Relaxed structures: GaAs

In GaAs, a fraction x of the As atoms was replaced by Sb. Every composition used one cell of 8 atoms with 4 of these sites, and the atoms and the lattice relaxed.

GaAs (Cmc21), relaxed in r2SCAN:
{"group": "Cmc2_1", "cell": {"a": 3.994, "b": 6.917, "c": 6.588}, "sites": [["As", "4a", 0, 0.3332, 0.1261], ["Ga", "4a", 0, 0.3335, 0.5]]}

GaAs (Cmc21), relaxed in PBEsol:
{"group": "Cmc2_1", "cell": {"a": 3.989, "b": 6.907, "c": 6.575}, "sites": [["As", "4a", 0, 0.3333, 0.1261], ["Ga", "4a", 0, 0.3333, 0.5]]}

GaAs (Cmc21), relaxed in r2SCAN+D4:
{"group": "Cmc2_1", "cell": {"a": 3.978, "b": 6.887, "c": 6.56}, "sites": [["As", "4a", 0, 0.1672, 0.6262], ["Ga", "4a", 0, 0.1662, 0.9999]]}

Ga4SbAs3 (Cm), relaxed in r2SCAN:
{"group": "Cm", "cell": {"a": 15.195, "b": 4.079, "c": 7.063, "beta": 117.65}, "sites": [["As", "2a", 0.1872, 0.5, 0.3517], ["As", "2a", 0.4333, 0, 0.7662], ["As", "2a", 0.4406, 0.5, 0.2736], ["Ga", "2a", 0.0006, 0.5, 0.1645], ["Ga", "2a", 0.2497, 0, 0.5719], ["Ga", "2a", 0.2576, 0.5, 0.1031], ["Ga", "2a", 0.4923, 0.5, 0.6611], ["Sb", "2a", 0.1864, 0, 0.8558]]}

Ga4SbAs3 (Cm), relaxed in PBEsol:
{"group": "Cm", "cell": {"a": 15.157, "b": 4.07, "c": 7.048, "beta": 117.66}, "sites": [["As", "2a", 0.0589, 0, 0.7262], ["As", "2a", 0.0669, 0.5, 0.2339], ["As", "2a", 0.3128, 0, 0.6485], ["Ga", "2a", 0.0079, 0, 0.3389], ["Ga", "2a", 0.242, 0, 0.8965], ["Ga", "2a", 0.2506, 0.5, 0.4283], ["Ga", "2a", 0.4994, 0, 0.8358], ["Sb", "2a", 0.3137, 0.5, 0.144]]}

Ga2SbAs (Cm), relaxed in r2SCAN:
{"group": "Cm", "cell": {"a": 15.484, "b": 4.162, "c": 7.205, "beta": 117.58}, "sites": [["As", "2a", 0.1904, 0.5, 0.0252], ["As", "2a", 0.434, 0, 0.0992], ["Ga", "2a", 0.0075, 0.5, 0.8554], ["Ga", "2a", 0.2493, 0.5, 0.4052], ["Ga", "2a", 0.2509, 0, 0.926], ["Ga", "2a", 0.4923, 0.5, 0.3125], ["Sb", "2a", 0.1833, 0, 0.5142], ["Sb", "2a", 0.44, 0.5, 0.6102]]}

Ga2SbAs (Cm), relaxed in PBEsol:
{"group": "Cm", "cell": {"a": 15.434, "b": 4.152, "c": 7.187, "beta": 117.57}, "sites": [["As", "2a", 0.1907, 0.5, 0.0252], ["As", "2a", 0.4338, 0, 0.0988], ["Ga", "2a", 0.0078, 0.5, 0.8562], ["Ga", "2a", 0.2496, 0.5, 0.4055], ["Ga", "2a", 0.2506, 0, 0.9254], ["Ga", "2a", 0.4919, 0.5, 0.3119], ["Sb", "2a", 0.1831, 0, 0.5139], ["Sb", "2a", 0.4404, 0.5, 0.6108]]}

Ga2SbAs (Cm), relaxed in r2SCAN+D4:
{"group": "Cm", "cell": {"a": 15.416, "b": 4.144, "c": 7.173, "beta": 117.56}, "sites": [["As", "2a", 0.1905, 0.5, 0.0252], ["As", "2a", 0.4339, 0, 0.0989], ["Ga", "2a", 0.0077, 0.5, 0.8559], ["Ga", "2a", 0.2495, 0.5, 0.4053], ["Ga", "2a", 0.2508, 0, 0.9259], ["Ga", "2a", 0.4921, 0.5, 0.3121], ["Sb", "2a", 0.1831, 0, 0.5141], ["Sb", "2a", 0.4401, 0.5, 0.6104]]}

Ga4Sb3As (Cm), relaxed in r2SCAN:
{"group": "Cm", "cell": {"a": 15.806, "b": 4.244, "c": 7.346, "beta": 117.66}, "sites": [["As", "2a", 0.3129, 0, 0.6481], ["Ga", "2a", 0.0006, 0, 0.3324], ["Ga", "2a", 0.2505, 0, 0.9047], ["Ga", "2a", 0.2565, 0.5, 0.4345], ["Ga", "2a", 0.4921, 0, 0.8278], ["Sb", "2a", 0.0602, 0, 0.7278], ["Sb", "2a", 0.0662, 0.5, 0.2328], ["Sb", "2a", 0.3132, 0.5, 0.1441]]}

Ga4Sb3As (Cm), relaxed in PBEsol:
{"group": "Cm", "cell": {"a": 15.746, "b": 4.231, "c": 7.324, "beta": 117.67}, "sites": [["As", "2a", 0.3127, 0, 0.6478], ["Ga", "2a", 0.0007, 0, 0.3323], ["Ga", "2a", 0.2503, 0, 0.9044], ["Ga", "2a", 0.2569, 0.5, 0.4349], ["Ga", "2a", 0.492, 0, 0.8281], ["Sb", "2a", 0.06, 0, 0.7279], ["Sb", "2a", 0.0665, 0.5, 0.233], ["Sb", "2a", 0.3131, 0.5, 0.1438]]}

GaSb (Cmc21), relaxed in r2SCAN:
{"group": "Cmc2_1", "cell": {"a": 4.321, "b": 7.483, "c": 7.13}, "sites": [["Ga", "4a", 0, 0.3333, 0.5], ["Sb", "4a", 0, 0.3333, 0.1261]]}

GaSb (Cmc21), relaxed in PBEsol:
{"group": "Cmc2_1", "cell": {"a": 4.307, "b": 7.456, "c": 7.099}, "sites": [["Ga", "4a", 0, 0.1667, 0.0001], ["Sb", "4a", 0, 0.1667, 0.626]]}

GaSb (Cmc21), relaxed in r2SCAN+D4:
{"group": "Cmc2_1", "cell": {"a": 4.302, "b": 7.449, "c": 7.098}, "sites": [["Ga", "4a", 0, 0.3333, 0.5], ["Sb", "4a", 0, 0.3333, 0.1262]]}
